TiTaCo2 (P4/mmm)

TiTaCo2 was modelled from TiTaRu2 (P4/mmm; itself made from TiRu by substitution) by replacing Ru by Co.

Method
PBE: plane-wave DFT (VASP), gave the structure
PET-OMat-S: machine-learned potential, relaxed for itself

Computing times, on virtual CPUs of a shared server
Method | k-points | One run
PBE (VASP) | 13×13×7 | 58 s on 1 CPU
r2SCAN (VASP) | 13×13×7 | 7.7 min on 1 CPU
PET-OMat-S | n/a | under 1 s on 1 CPU
One run is the wall time to compute the 4-atom cell from scratch, at fixed geometry with those k-points, plus any analysis of its bands, orbitals and charges, which differs between methods.

The properties listed below are for a state with no moment on Co. The plasma energy is the unscreened one, from the bands' slopes on the Fermi surface, which was sampled on a fine grid of its own, and not on the k-mesh. It is not the plasmon's energy, which is shifted by transitions between bands. Among metals that have been measured, Drude fits to optical data mostly come within 10% of such values for simple and noble metals. They are up to about 40% lower for transition metals and their compounds, and lower still for strongly correlated ones. The mean over directions is a root mean square. Spin-orbit coupling can matter with Ta: in tests on metals with 5d elements, it lowered the plasma energy by 5% typically and 17% at most. The product ρλ of resistivity and mean free path follows from the Fermi surface alone, which was sampled on a fine grid of its own, and not on the k-mesh. It assumes one mean free path λ for all electrons, and gives neither ρ nor λ by itself. The smaller it is, the less resistivity a thin film's or wire's surfaces add. As a guide to real films it is rough: among metals that have been measured, fits to resistivity against thickness match it for some, and are larger for most, at times tenfold. The mean over directions is a harmonic one, and can be far from the value in any one direction: here the values in the basal plane and along c differ by a factor of up to 2.0. Spin-orbit coupling can matter with Ta: in tests on W and Pt, it raised ρλ by 10 to 25%.

Structure
The crystal is tetragonal (P4/mmm). Its primitive cell in POSCAR format:
TiTaCo2
1.0
2.8589 0 0
0 2.8589 0
0 0 6.6093
Ti Co Ta
1 2 1
Direct
0 0 0.5
0.5 0.5 0.7213
0.5 0.5 0.2787
0 0 0

Properties
Formation energy (eV/atom): PBE gives −0.281, PET-OMat-S gives −0.280
Volume per atom (Å³): PBE gives 13.50, PET-OMat-S gives 13.54
Drude plasma energy (mean over directions), in eV: PBE gives 4.51
Resistivity times mean free path, ρλ (mean over directions), in 10⁻¹⁶ Ω m²: PBE gives 9.84

It has no band gap in PBE, and the states at the Fermi level are mainly Co d and Ta d.

Stability
At 0 K, PBE finds no imaginary vibration at the zone centre.